Relaxed structures from a DFT study of Ga on Hf's site in HfZrO4 (Cmmm)

They can include metastable forms and reference structures, such as a clean host or a free molecule. Learned potentials proposed many of the starting structures, and made any amorphous part.

A periodic cell (GaHf23O96Zr24, charge +2, atomic moments summing to 0.9 μB), relaxed in r2SCAN:
144
Lattice="-13.71 0 0 -6.855 -6.8707 9.7154 -6.855 6.8707 9.7154" pbc="T T T"
O -9.05 0.002 0.023
Hf -6.873 -0.002 0.016
O -12.422 0.547 0.813
Zr -3.454 -0.005 1.62
Zr -10.201 0.025 1.772
O -15.746 0.013 3.205
Hf -13.689 -0.131 3.326
O -11.613 -0.072 3.315
O -8.925 0.01 3.281
Hf -6.808 -0.003 3.258
O -4.756 -0.008 3.257
O -13.693 1.28 4.835
O -17.127 -2.114 4.868
O -10.264 -2.109 4.879
O -13.71 -1.346 4.904
O -6.85 -1.34 4.858
Zr -17.107 0.001 4.872
Zr -10.285 0.004 4.939
O -6.847 1.304 4.87
O -17.12 2.11 4.867
O -10.284 2.113 4.86
Zr -13.708 3.407 4.855
Zr -6.851 3.423 4.859
O -15.061 -3.46 6.484
O -12.365 -3.45 6.48
O -8.197 -3.473 6.491
O -5.514 -3.475 6.49
Hf -17.148 -3.437 6.476
Hf -10.278 -3.438 6.485
O -15.777 0.007 6.486
Hf -13.707 0.016 6.529
O -11.627 0 6.512
O -8.921 -0.01 6.509
Hf -6.836 -0.047 6.481
O -4.752 -0.012 6.47
Hf -17.139 3.436 6.473
O -15.054 3.432 6.476
O -12.368 3.426 6.476
Hf -10.277 3.433 6.486
O -8.196 3.426 6.479
O -5.5 3.426 6.473
O -13.757 -5.571 8.092
O -17.164 -4.794 8.122
O -10.286 -4.765 8.1
Zr -6.86 -3.53 8.115
Zr -13.704 -3.44 8.102
O -17.123 -2.121 8.095
O -10.269 -2.121 8.108
O -6.847 -1.356 8.11
O -13.711 -1.328 8.107
Zr -17.128 0.003 8.103
Zr -10.268 -0.007 8.124
O -13.711 1.322 8.117
O -6.833 1.301 8.085
O -17.133 2.127 8.097
O -10.278 2.109 8.103
Zr -13.709 3.43 8.102
Zr -6.847 3.405 8.084
O -17.168 4.805 8.114
O -10.286 4.761 8.099
O -6.801 5.505 8.089
O -13.756 5.552 8.099
O -6.871 -5.625 8.16
Ga -7.152 6.652 9.518
O -8.968 -6.856 9.725
O -12.358 -3.452 9.717
O -19.206 -3.423 9.719
Hf -17.12 -3.419 9.722
O -15.049 -3.448 9.722
Hf -10.275 -3.446 9.721
O -18.474 0.006 9.716
O -15.788 0.004 9.721
Hf -13.708 -0.009 9.741
O -11.622 -0.006 9.725
O -8.914 -0.002 9.72
Hf -6.836 0.006 9.676
O -19.218 3.425 9.72
Hf -17.133 3.442 9.718
O -15.06 3.446 9.72
O -12.368 3.441 9.718
Hf -10.287 3.433 9.716
O -8.199 3.437 9.707
O -11.659 6.867 9.71
O -8.183 -3.477 9.758
O -20.633 5.602 11.215
O -13.732 -5.562 11.344
O -17.137 -4.759 11.348
O -10.305 -4.771 11.338
Zr -13.694 -3.439 11.34
Zr -20.519 -3.291 11.326
O -17.134 -2.104 11.336
O -10.259 -2.12 11.34
O -20.543 -1.294 11.336
O -13.707 -1.333 11.343
Zr -17.137 0.016 11.333
Zr -10.259 -0.002 11.312
O -20.559 1.322 11.334
O -13.713 1.318 11.346
O -17.139 2.135 11.344
O -10.27 2.112 11.339
Zr -20.562 3.395 11.315
Zr -13.71 3.426 11.342
O -17.191 4.806 11.311
O -10.294 4.759 11.338
O -13.736 5.552 11.342
O -20.153 -5.57 11.351
O -21.88 -3.525 12.906
Hf -10.272 -3.451 12.948
O -22.635 0.001 12.95
O -15.781 -0.001 12.949
O -11.63 -0.005 12.919
O -21.903 3.478 12.945
O -19.233 3.489 12.949
O -12.351 -3.454 12.958
O -19.207 -3.398 12.965
Hf -17.125 -3.409 12.972
O -15.048 -3.435 12.956
Hf -20.547 0.019 12.973
O -18.471 0.004 12.963
Hf -13.715 -0.015 12.961
O -15.065 3.445 12.955
O -12.367 3.434 12.962
Hf -10.29 3.437 12.952
Hf -17.144 3.457 12.964
Zr -10.33 -0.003 14.495
O -23.974 -2.114 14.561
O -17.12 -2.104 14.587
O -20.557 -1.337 14.561
O -13.682 -1.328 14.586
Zr -17.09 0.007 14.565
O -20.541 1.316 14.577
O -13.689 1.308 14.58
O -23.986 2.107 14.568
O -17.144 2.12 14.561
Zr -20.572 3.399 14.587
Zr -13.718 3.423 14.581
O -22.59 -0.001 16.099
Hf -20.484 -0.028 16.188
O -18.461 -0.001 16.182
O -15.767 -0.003 16.209
Hf -13.674 0.008 16.203
O -11.577 0.007 16.21
Zr -23.772 0.009 17.637
Zr -17.143 0.003 17.803

A periodic cell (GaHf23O96Zr24, charge -3), relaxed in r2SCAN:
144
Lattice="-13.71 0 0 -6.855 -6.8707 9.7154 -6.855 6.8707 9.7154" pbc="T T T"
O -11.512 -0.001 -0.001
O -8.897 0 0.001
Hf -6.855 0 0
O -4.813 0 -0.001
O -2.198 -0.001 0.001
Zr -10.308 0 1.59
Zr -3.406 0 1.59
Hf -13.71 -0.002 3.241
Hf -6.855 0 3.247
O -15.806 -0.002 3.261
O -11.613 -0.002 3.263
O -8.922 0 3.258
O -4.788 0 3.259
Zr -10.277 0 4.837
Zr -3.433 0 4.837
O -17.117 2.113 4.849
O -10.303 2.114 4.85
Zr -13.71 -3.432 4.852
Zr -6.855 -3.439 4.864
O -17.117 -2.114 4.85
O -10.304 -2.114 4.85
O -13.709 -1.341 4.931
O -6.855 -1.321 4.852
O -13.709 1.342 4.929
O -6.855 1.321 4.852
Zr -13.71 3.432 4.852
Zr -6.855 3.438 4.863
Hf -17.143 -3.428 6.476
O -15.059 -3.445 6.484
O -12.361 -3.445 6.484
Hf -10.277 -3.428 6.476
O -8.217 -3.359 6.451
O -5.493 -3.361 6.452
O -15.796 0.001 6.488
Hf -13.71 0.001 6.482
O -11.624 0.001 6.488
O -8.937 0 6.481
Hf -6.855 0 6.49
O -4.773 0 6.481
Hf -17.143 3.427 6.476
O -15.059 3.445 6.484
O -12.361 3.445 6.485
Hf -10.277 3.427 6.476
O -8.217 3.359 6.451
O -5.493 3.36 6.452
O -6.859 -5.436 7.838
O -6.858 5.437 7.839
O -13.711 -5.544 8.093
O -17.134 -4.748 8.084
O -10.285 -4.748 8.084
Zr -6.855 -3.471 8.093
Zr -13.71 -3.443 8.093
O -17.132 -2.111 8.107
O -10.288 -2.111 8.107
O -13.71 -1.33 8.114
O -6.855 -1.311 8.095
Zr -17.14 0 8.09
Zr -10.28 0 8.09
O -13.71 1.331 8.115
O -6.855 1.311 8.095
O -17.131 2.111 8.107
O -10.288 2.111 8.107
Zr -13.71 3.444 8.093
Zr -6.855 3.471 8.092
O -17.135 4.748 8.084
O -10.285 4.748 8.084
O -13.71 5.544 8.094
O -19.214 -3.452 9.715
Hf -17.146 -3.452 9.716
Hf -10.274 -3.452 9.715
O -8.206 -3.451 9.716
O -15.058 -3.448 9.716
O -12.362 -3.448 9.716
O -18.479 0 9.715
O -15.792 0 9.716
Hf -13.71 0 9.716
O -11.628 0 9.716
O -8.941 0 9.716
Hf -6.855 0 9.716
O -15.058 3.448 9.716
O -12.362 3.447 9.716
O -19.214 3.451 9.715
Hf -17.146 3.452 9.716
Hf -10.274 3.452 9.716
O -8.206 3.452 9.716
Ga -6.855 6.869 9.714
O -13.71 -5.545 11.338
O -17.136 -4.748 11.348
O -10.285 -4.748 11.348
Zr -20.565 -3.471 11.339
Zr -13.71 -3.444 11.338
O -17.132 -2.111 11.324
O -10.289 -2.111 11.324
O -20.565 -1.311 11.336
O -13.71 -1.331 11.316
Zr -17.14 0 11.341
Zr -10.28 0 11.341
O -20.565 1.311 11.337
O -13.71 1.33 11.318
O -17.132 2.111 11.324
O -10.288 2.111 11.325
Zr -13.71 3.443 11.338
Zr -20.565 3.47 11.338
O -17.135 4.748 11.347
O -10.287 4.748 11.347
O -13.709 5.544 11.338
O -20.562 -5.435 11.597
O -20.561 5.436 11.59
O -15.059 -3.445 12.946
O -12.361 -3.446 12.947
Hf -20.565 0 12.942
O -18.483 0 12.95
O -15.796 -0.001 12.943
Hf -13.71 -0.001 12.949
O -11.625 -0.001 12.943
O -15.059 3.445 12.947
O -12.361 3.445 12.947
O -21.927 -3.359 12.98
O -19.203 -3.358 12.981
Hf -17.143 -3.427 12.955
Hf -10.277 -3.427 12.955
O -22.648 0 12.95
O -21.927 3.361 12.979
O -19.203 3.359 12.98
Hf -17.143 3.428 12.956
Hf -10.277 3.427 12.955
O -13.711 -1.342 14.502
O -13.711 1.341 14.5
O -17.117 -2.114 14.582
O -10.303 -2.114 14.582
O -20.565 -1.321 14.579
Zr -23.987 0 14.595
Zr -17.144 0 14.594
O -20.565 1.321 14.579
O -17.116 2.114 14.581
O -10.304 2.114 14.581
O -22.632 0 16.172
Hf -20.565 0 16.184
O -18.497 0 16.173
O -15.807 0.001 16.168
Hf -13.71 0.001 16.19
O -11.614 0.001 16.17
Zr -24.014 0 17.841
Zr -17.113 0 17.841

A periodic cell (GaHf23O96Zr24, charge -2, atomic moments summing to 0.8 μB), relaxed in r2SCAN:
144
Lattice="-13.71 0 0 -6.855 -6.8707 9.7154 -6.855 6.8707 9.7154" pbc="T T T"
O -8.935 0.001 0.001
Hf -6.856 0.001 0
O -2.009 -0.001 0.002
Zr -10.345 0.001 1.581
Zr -3.372 0.001 1.582
Hf -13.71 -0.001 3.173
O -8.933 0.001 3.23
Hf -6.856 0.001 3.24
O -4.779 0.002 3.231
O -15.778 -0.001 3.251
O -11.643 -0.001 3.253
Zr -10.269 0.001 4.826
Zr -3.44 0.001 4.826
O -13.711 1.331 4.85
Zr -13.711 -3.431 4.85
Zr -6.856 -3.439 4.865
O -10.282 -2.115 4.855
O -3.429 -2.114 4.855
O -13.711 -1.329 4.851
O -6.856 -1.324 4.859
O -6.856 1.325 4.859
O -10.281 2.116 4.855
O -3.429 2.115 4.855
Zr -13.711 3.432 4.851
Zr -6.856 3.44 4.864
Hf -13.71 0.002 6.448
Hf -17.139 -3.435 6.478
O -15.056 -3.433 6.477
O -12.365 -3.432 6.477
Hf -10.282 -3.436 6.478
O -8.205 -3.431 6.476
O -5.506 -3.433 6.477
O -15.793 0.002 6.472
O -11.628 0.002 6.471
O -8.94 0 6.479
Hf -6.856 0.001 6.497
O -4.772 0 6.477
Hf -17.139 3.436 6.478
O -15.056 3.434 6.477
O -12.365 3.433 6.478
Hf -10.283 3.436 6.478
O -8.206 3.43 6.477
O -5.506 3.431 6.477
O -13.712 -5.541 8.098
O -6.858 -5.543 8.118
O -17.141 -4.749 8.098
O -10.278 -4.749 8.098
Zr -6.856 -3.487 8.106
Zr -13.711 -3.433 8.096
O -17.132 -2.109 8.094
O -10.29 -2.109 8.095
O -13.71 -1.32 8.091
O -6.855 -1.328 8.097
Zr -17.137 0.001 8.089
Zr -10.286 0.001 8.089
O -13.711 1.322 8.092
O -6.856 1.328 8.098
O -17.131 2.11 8.094
O -10.29 2.11 8.095
Zr -13.711 3.435 8.095
Zr -6.856 3.49 8.105
O -10.277 4.75 8.098
O -17.143 4.75 8.098
O -13.711 5.542 8.098
O -6.857 5.543 8.112
O -11.631 -6.87 9.714
Ga -6.857 -6.865 9.716
O -19.213 -3.423 9.715
Hf -17.139 -3.433 9.715
O -15.056 -3.428 9.715
O -12.366 -3.428 9.715
Hf -10.282 -3.433 9.715
O -8.209 -3.423 9.715
O -18.478 0.001 9.715
O -15.789 0 9.715
Hf -13.711 0.001 9.715
O -11.632 0.001 9.716
O -8.943 0 9.716
Hf -6.856 0.001 9.715
O -19.213 3.424 9.715
Hf -17.14 3.434 9.715
O -15.056 3.43 9.716
O -12.366 3.429 9.715
Hf -10.282 3.434 9.715
O -8.209 3.424 9.716
O -20.564 -5.544 11.314
O -13.71 -5.54 11.332
O -17.144 -4.749 11.333
O -10.279 -4.749 11.333
Zr -20.565 -3.487 11.325
Zr -13.71 -3.433 11.335
O -17.131 -2.109 11.336
O -10.29 -2.109 11.336
O -20.566 -1.328 11.333
O -13.711 -1.321 11.339
Zr -17.136 0.001 11.341
Zr -10.285 0.001 11.342
O -20.566 1.329 11.333
O -13.711 1.322 11.34
O -17.131 2.11 11.336
O -10.29 2.11 11.336
Zr -13.711 3.435 11.335
Zr -20.565 3.489 11.325
O -17.144 4.75 11.333
O -10.28 4.75 11.333
O -20.563 5.543 11.316
O -13.71 5.542 11.332
Hf -20.566 0 12.933
O -21.915 -3.431 12.953
O -19.216 -3.43 12.954
Hf -17.139 -3.435 12.953
O -15.056 -3.432 12.953
O -12.365 -3.433 12.954
Hf -10.283 -3.434 12.952
O -22.65 0.001 12.953
O -18.482 0.001 12.951
O -15.794 -0.001 12.96
Hf -13.711 0 12.983
O -11.628 0 12.959
O -21.915 3.433 12.954
O -19.216 3.431 12.955
Hf -17.139 3.437 12.952
O -15.056 3.434 12.954
O -12.365 3.434 12.954
Hf -10.283 3.436 12.953
O -23.992 -2.114 14.576
O -17.14 -2.114 14.576
O -20.565 -1.325 14.571
O -13.711 -1.329 14.582
Zr -23.982 0 14.604
Zr -17.152 0.001 14.604
O -20.566 1.325 14.571
O -13.711 1.331 14.578
O -23.992 2.116 14.575
O -17.14 2.116 14.575
O -22.643 0 16.199
Hf -20.566 0 16.191
O -18.489 0 16.201
O -15.778 0.004 16.177
O -11.643 0.004 16.18
Hf -13.71 0.002 16.258
Zr -24.05 0 17.848
Zr -17.077 0 17.849
O -25.413 0 19.429

A periodic cell (GaHf11O48Zr12, charge +2, net moment 1 μB), relaxed in HSE06:
72
Lattice="6.855 -6.8707 0 -6.855 -6.8707 0 0 0 -9.7154" pbc="T T T"
O -1.335 -10.335 -9.683
O -2.18 -6.864 -9.709
O -5.612 -6.223 -8.922
O -0.068 -1.28 -8.239
O 0.467 -12.42 -8.088
Zr 0.017 -10.121 -8.11
O 3.408 -8.967 -8.111
O -3.465 -8.927 -8.142
O -0.025 -8.149 -8.107
Zr 3.409 -6.859 -8.11
O -0.032 -5.536 -8.103
O -3.423 -4.772 -8.102
O 3.4 -4.755 -8.101
Zr -0.005 -3.43 -8.132
Zr -3.289 -6.844 -7.968
O -1.327 -10.369 -6.539
O 1.328 -10.264 -6.487
Hf 3.42 -10.279 -6.482
O -4.751 -6.96 -6.477
O 2.122 -6.871 -6.472
O 4.812 -6.856 -6.524
Hf 0.07 -6.831 -6.456
O -1.333 -3.391 -6.493
O 1.317 -3.388 -6.499
Hf 3.413 -3.423 -6.494
O -2.071 -6.857 -6.449
Hf 0.008 -0.209 -6.416
O 0.037 -12.483 -4.912
Zr -0.012 -10.361 -4.877
O -3.405 -8.971 -4.866
O 3.438 -8.971 -4.851
O 0.01 -8.235 -4.898
Zr -3.509 -6.869 -4.877
Zr 3.504 -6.862 -4.87
O -3.444 -4.773 -4.883
O 3.424 -4.758 -4.883
Zr -0.02 -3.5 -4.861
O 0.03 -5.572 -4.849
O 0.016 -1.367 -4.813
Hf 0.089 -6.981 -3.258
O -2.037 -6.885 -3.33
O 2.127 -6.887 -3.275
O -1.349 -3.479 -3.251
O 1.33 -3.461 -3.26
Hf 3.419 -3.437 -3.257
Hf 0.03 -13.698 -3.197
O -1.336 -10.353 -3.244
O 1.31 -10.369 -3.241
Hf 3.41 -10.313 -3.248
O -4.713 -6.86 -3.201
O 4.791 -6.859 -3.235
Zr -3.185 -6.873 -1.786
O -0.042 -5.59 -1.665
Zr -0.019 -10.417 -1.603
O 3.423 -8.982 -1.639
O -3.46 -8.931 -1.608
O -0.046 -8.228 -1.608
Zr 3.414 -6.862 -1.646
O -3.469 -4.815 -1.599
O 3.421 -4.757 -1.635
Zr 0.004 -3.48 -1.647
O 0.036 -1.384 -1.645
O -0.036 -12.505 -1.534
Ga 6.515 -7.17 -0.2
O 1.325 -10.291 -0.002
Hf 3.429 -10.293 -0.011
O 2.071 -6.858 -0.019
O 4.72 -6.861 -0.011
Hf 0.007 -6.834 -0.039
O 1.325 -3.474 -0.018
O -1.341 -3.443 -0.03
Hf 3.42 -3.442 -0.01

A periodic cell (GaHf11O48Zr12, charge +1), relaxed in HSE06:
72
Lattice="6.855 -6.8707 0 -6.855 -6.8707 0 0 0 -9.7154" pbc="T T T"
O -1.327 -10.332 -9.683
O -2.208 -6.861 -9.707
O 4.775 -6.85 -9.707
O -5.455 -6.322 -9.037
O 0.42 -12.5 -8.189
O -0.137 -1.35 -8.155
Zr 0.059 -10.216 -8.122
O 3.42 -8.961 -8.105
O -3.481 -8.932 -8.13
O 0.003 -8.194 -8.109
Zr 3.413 -6.858 -8.112
O -0.027 -5.559 -8.109
O 3.407 -4.751 -8.104
O -3.399 -4.74 -8.082
Zr -0.009 -3.423 -8.114
Zr -3.424 -6.822 -8.031
O -1.316 -10.387 -6.545
Hf -3.431 -10.291 -6.497
O 1.342 -10.288 -6.476
Hf 3.439 -10.277 -6.473
Hf 0.026 -6.853 -6.473
O 2.104 -6.869 -6.477
O -2.119 -6.85 -6.5
O 4.787 -6.818 -6.513
O -1.33 -3.436 -6.468
O 1.332 -3.417 -6.489
Hf -0.006 -0.15 -6.464
O -4.771 -6.926 -6.438
O 0.017 -12.458 -4.88
Zr -0.009 -10.363 -4.875
O -3.393 -8.965 -4.872
O 3.441 -8.956 -4.852
O -0.005 -8.228 -4.89
Zr -3.474 -6.858 -4.89
Zr 3.475 -6.848 -4.872
O 0.023 -5.572 -4.855
O -3.432 -4.76 -4.863
O 3.42 -4.748 -4.869
Zr -0.004 -3.48 -4.855
O 0.01 -1.362 -4.847
Hf -3.43 -10.291 -3.251
O -2.04 -6.872 -3.305
O -1.34 -10.326 -3.249
O 1.322 -10.331 -3.244
Hf 3.418 -10.289 -3.244
Hf 0.094 -6.954 -3.249
Hf -6.827 -6.853 -3.193
O -4.719 -6.868 -3.216
O 2.134 -6.879 -3.249
O 4.788 -6.874 -3.248
O -1.339 -3.45 -3.241
O 1.338 -3.442 -3.244
Zr -3.221 -6.853 -1.783
O -0.052 -12.467 -1.588
Zr -0.018 -10.416 -1.614
O 3.45 -8.97 -1.625
O -3.459 -8.927 -1.603
O -0.052 -8.218 -1.615
Zr 3.473 -6.856 -1.627
O -0.03 -5.577 -1.647
O -3.457 -4.79 -1.615
O 3.441 -4.748 -1.634
Zr 0.006 -3.449 -1.627
O 0.038 -1.353 -1.579
Ga -0.231 -0.23 -0.093
Hf -3.426 -10.303 -0.005
O 1.344 -10.265 -0.028
Hf 0.005 -6.857 -0.029
O 2.086 -6.86 -0.026
O -1.337 -3.47 -0.025
O 1.332 -3.467 -0.006
Hf -3.419 -3.427 -0.006

A periodic cell (GaHf11O48Zr12, charge -1), relaxed in HSE06:
72
Lattice="6.855 -6.8707 0 -6.855 -6.8707 0 0 0 -9.7154" pbc="T T T"
Ga 0.001 -13.735 -9.713
O 0.002 -12.424 -8.141
Zr 0.001 -10.36 -8.107
O -3.436 -8.981 -8.095
O 3.437 -8.981 -8.095
O 0.001 -8.208 -8.099
Zr -3.488 -6.873 -8.119
Zr 3.488 -6.872 -8.117
O 0.001 -5.537 -8.099
O -3.436 -4.764 -8.095
O 3.437 -4.763 -8.095
Zr 0.001 -3.376 -8.108
O 0.001 -1.319 -8.138
O -1.334 -10.317 -6.478
O 1.337 -10.317 -6.478
O -4.763 -6.872 -6.468
O -2.101 -6.872 -6.491
Hf 0 -6.869 -6.494
O 2.103 -6.872 -6.49
O 4.764 -6.873 -6.467
Hf 6.854 -6.869 -6.52
Hf -3.427 -3.437 -6.479
O -1.335 -3.427 -6.478
O 1.337 -3.427 -6.478
Hf 3.429 -3.437 -6.479
O 0.001 -12.416 -4.86
Zr 0.001 -10.32 -4.858
O -3.419 -8.98 -4.858
O 3.42 -8.98 -4.858
O 0.001 -8.205 -4.858
Zr -3.402 -6.873 -4.859
Zr 3.403 -6.872 -4.857
O 0.001 -5.54 -4.858
O -3.418 -4.765 -4.859
O 3.42 -4.765 -4.858
Zr 0.001 -3.425 -4.859
O 0.001 -1.328 -4.858
O -1.335 -10.318 -3.238
O 1.336 -10.319 -3.238
O -4.762 -6.871 -3.249
O -2.101 -6.872 -3.226
Hf 0.002 -6.873 -3.223
O 2.103 -6.872 -3.226
O 4.765 -6.871 -3.249
Hf -3.427 -3.438 -3.237
O -1.335 -3.428 -3.239
O 1.336 -3.428 -3.239
Hf 3.428 -3.438 -3.237
Hf 0.003 -0.003 -3.193
O 0 -12.426 -1.573
Zr 0 -10.362 -1.608
O -3.435 -8.981 -1.622
O 3.438 -8.981 -1.621
O 0.001 -8.208 -1.618
Zr -3.486 -6.873 -1.597
Zr 3.49 -6.872 -1.596
O 0 -5.537 -1.617
O -3.435 -4.764 -1.621
O 3.437 -4.764 -1.621
Zr 0.001 -3.381 -1.609
O 0 -1.32 -1.581
O -1.339 -10.294 0
O 1.341 -10.294 -0.001
O -4.816 -6.872 -0.001
O -2.116 -6.872 0
Hf 0.001 -6.87 0.001
O 2.118 -6.873 -0.001
O 4.817 -6.872 -0.001
Hf -3.427 -3.437 0
O -1.339 -3.449 0
O 1.34 -3.45 0
Hf 3.428 -3.437 0

A periodic cell (GaHf11O48Zr12, charge -2, net moment 1 μB), relaxed in HSE06:
72
Lattice="6.855 -6.8707 0 -6.855 -6.8707 0 0 0 -9.7154" pbc="T T T"
O -2.086 -6.875 -9.713
O 4.805 -6.872 -9.712
O 0.012 -12.407 -8.096
Zr 0.007 -10.367 -8.101
O -3.429 -8.984 -8.094
O 3.439 -8.985 -8.095
O 0.009 -8.21 -8.097
Zr -3.49 -6.874 -8.133
Zr 3.489 -6.874 -8.129
O 0.008 -5.537 -8.097
O -3.429 -4.763 -8.094
O 3.439 -4.762 -8.095
Zr 0.007 -3.372 -8.102
O 0.012 -1.34 -8.09
Hf -3.423 -10.308 -6.479
O -1.336 -10.298 -6.474
O 1.348 -10.297 -6.472
Hf -6.851 -6.873 -6.516
O -4.755 -6.872 -6.46
O -2.089 -6.873 -6.479
Hf 0.003 -6.872 -6.493
O 2.1 -6.873 -6.48
O 4.767 -6.872 -6.467
O 1.347 -3.45 -6.472
Hf -3.421 -3.438 -6.479
O -1.335 -3.449 -6.474
O 0.006 -12.403 -4.859
Zr 0.007 -10.323 -4.858
O -3.427 -8.982 -4.857
O 3.439 -8.982 -4.859
O 0.007 -8.206 -4.857
Zr -3.399 -6.874 -4.858
Zr 3.413 -6.874 -4.858
O 0.006 -5.54 -4.858
O -3.426 -4.764 -4.858
O 3.439 -4.765 -4.859
Zr 0.007 -3.423 -4.858
O 0.006 -1.342 -4.858
O 4.766 -6.871 -3.257
O -1.335 -10.297 -3.245
O 1.348 -10.299 -3.241
Hf -6.848 -6.874 -3.199
O -4.755 -6.871 -3.249
O -2.088 -6.873 -3.237
Hf 0.007 -6.873 -3.223
O 2.102 -6.873 -3.236
O -1.335 -3.452 -3.246
Hf -3.419 -3.437 -3.238
O 1.348 -3.45 -3.242
Hf 3.433 -3.44 -3.238
O -0.002 -12.408 -1.619
Zr 0.006 -10.368 -1.614
O -3.426 -8.985 -1.623
O 3.442 -8.984 -1.622
O 0.004 -8.21 -1.62
Zr -3.478 -6.874 -1.584
Zr 3.501 -6.874 -1.586
O 0.004 -5.537 -1.619
O -3.426 -4.762 -1.622
O 3.441 -4.763 -1.621
Zr 0.006 -3.374 -1.614
O -0.002 -1.341 -1.628
Ga 0.003 -13.732 0
Hf -3.421 -10.308 0
O -1.336 -10.307 0.001
O 1.35 -10.307 -0.001
O -4.793 -6.872 -0.004
Hf 0.004 -6.871 0
O 2.098 -6.874 -0.004
Hf -3.419 -3.438 0
O -1.335 -3.439 0.001
O 1.349 -3.44 -0.001

A periodic cell (GaHf11O48Zr12, charge -3), relaxed in HSE06:
72
Lattice="6.855 -6.8707 0 -6.855 -6.8707 0 0 0 -9.7154" pbc="T T T"
O -2.045 -6.872 -9.714
Zr 0.001 -10.328 -8.087
O -3.425 -8.988 -8.092
O 3.425 -8.988 -8.092
O 0.002 -8.187 -8.089
Zr -3.43 -6.872 -8.116
Zr 3.426 -6.872 -8.116
O 0.002 -5.557 -8.089
O -3.426 -4.756 -8.092
O 3.426 -4.756 -8.092
Zr 0.001 -3.416 -8.087
O 0.007 -12.264 -7.813
O 0.007 -1.479 -7.814
O -1.354 -10.22 -6.453
O 1.356 -10.218 -6.451
O -4.734 -6.872 -6.472
O -2.078 -6.872 -6.451
Hf 0 -6.872 -6.478
O 2.08 -6.872 -6.451
O 4.736 -6.872 -6.474
O -1.354 -3.523 -6.453
O 1.356 -3.525 -6.451
Hf -3.427 -3.436 -6.473
Hf 3.428 -3.437 -6.473
Hf -0.001 -0.001 -6.485
O 0.001 -12.378 -4.858
Zr 0.001 -10.317 -4.858
O -3.474 -8.979 -4.858
O 3.475 -8.979 -4.858
O 0.001 -8.194 -4.858
Zr -3.418 -6.872 -4.858
Zr 3.42 -6.872 -4.858
O 0.001 -5.549 -4.858
O -3.474 -4.765 -4.858
O 3.475 -4.765 -4.858
Zr 0.001 -3.427 -4.858
O 0.001 -1.366 -4.858
O -1.355 -10.219 -3.265
O 1.356 -10.221 -3.263
O -2.078 -6.872 -3.265
O 2.08 -6.872 -3.265
O -1.355 -3.525 -3.264
O 1.356 -3.523 -3.263
O -4.734 -6.872 -3.242
Hf 0.001 -6.872 -3.238
O 4.736 -6.872 -3.245
Hf -3.426 -3.437 -3.243
Hf 3.429 -3.436 -3.243
Hf 0.002 -0.001 -3.231
O -0.005 -12.265 -1.902
O -0.005 -1.478 -1.901
Zr 0.001 -10.329 -1.629
O -3.423 -8.988 -1.624
O 3.427 -8.988 -1.624
O 0 -8.187 -1.626
Zr -3.424 -6.872 -1.6
Zr 3.431 -6.872 -1.601
O -0.001 -5.556 -1.626
O -3.424 -4.756 -1.624
O 3.427 -4.756 -1.624
Zr 0.001 -3.416 -1.63
O -1.341 -10.308 0.001
O 1.343 -10.308 -0.002
O -4.574 -6.873 -0.001
Hf 0.001 -6.872 0
O 2.047 -6.872 -0.002
O 4.575 -6.873 0
Hf -3.427 -3.437 0
O -1.341 -3.436 0.001
O 1.343 -3.436 -0.002
Hf 3.428 -3.437 -0.001
Ga 0.001 -0.004 -0.001

A periodic cell (GaHf11O48Zr12, net moment 1 μB), relaxed in HSE06:
72
Lattice="6.855 -6.8707 0 -6.855 -6.8707 0 0 0 -9.7154" pbc="T T T"
Ga 0.001 -13.637 -9.657
O -1.334 -10.289 -9.712
O 1.337 -10.289 -9.712
O -2.117 -6.886 -9.71
Hf 0.001 -6.941 -9.688
O 2.119 -6.886 -9.71
O 0.001 -12.403 -8.121
Zr 0.001 -10.342 -8.098
O -3.445 -8.982 -8.091
O 3.447 -8.982 -8.091
O 0.001 -8.2 -8.069
Zr -3.49 -6.877 -8.112
Zr 3.493 -6.876 -8.112
O 0.002 -5.532 -8.125
O -3.435 -4.768 -8.102
O 3.438 -4.768 -8.103
Zr 0.001 -3.37 -8.109
O 0.001 -1.31 -8.146
O -1.337 -10.312 -6.476
O 1.339 -10.311 -6.476
O -4.768 -6.869 -6.467
O -2.103 -6.861 -6.488
O 2.106 -6.861 -6.488
O 4.77 -6.869 -6.467
Hf 0.001 -6.809 -6.495
Hf -3.424 -3.447 -6.479
O -1.328 -3.423 -6.477
O 1.33 -3.424 -6.476
Hf 3.426 -3.447 -6.478
Hf 0.001 -0.022 -6.543
O 0.001 -12.387 -4.89
Zr 0.001 -10.272 -4.871
O -3.423 -8.981 -4.861
O 3.426 -8.981 -4.86
O 0.001 -8.19 -4.879
Zr -3.401 -6.876 -4.864
Zr 3.403 -6.877 -4.864
Zr 0.001 -3.398 -4.856
O 0.001 -1.303 -4.851
O 0 -5.527 -4.835
O -3.418 -4.77 -4.848
O 3.42 -4.77 -4.848
Hf 0.001 -13.608 -3.3
Hf -3.421 -10.301 -3.236
O -1.33 -10.322 -3.242
O 1.332 -10.323 -3.242
Hf 3.423 -10.301 -3.236
O -4.786 -6.897 -3.229
O -2.1 -6.881 -3.232
Hf 0.001 -6.919 -3.246
O 2.102 -6.881 -3.232
O 4.789 -6.897 -3.229
O -1.325 -3.406 -3.212
O 1.327 -3.407 -3.213
O 0.001 -12.438 -1.574
Zr 0.001 -10.362 -1.607
O -3.426 -8.978 -1.62
O 3.428 -8.978 -1.62
O 0.001 -8.226 -1.621
Zr -3.468 -6.87 -1.6
Zr 3.47 -6.87 -1.599
O 0.001 -5.595 -1.613
O -3.426 -4.765 -1.621
O 3.428 -4.765 -1.621
Zr 0.001 -3.6 -1.61
O 0.002 -1.305 -1.508
Hf -3.42 -10.302 0
Hf 3.422 -10.302 0.001
O -4.835 -6.886 -0.019
O 4.837 -6.886 -0.019
O -1.331 -3.439 -0.022
O 1.334 -3.437 -0.022
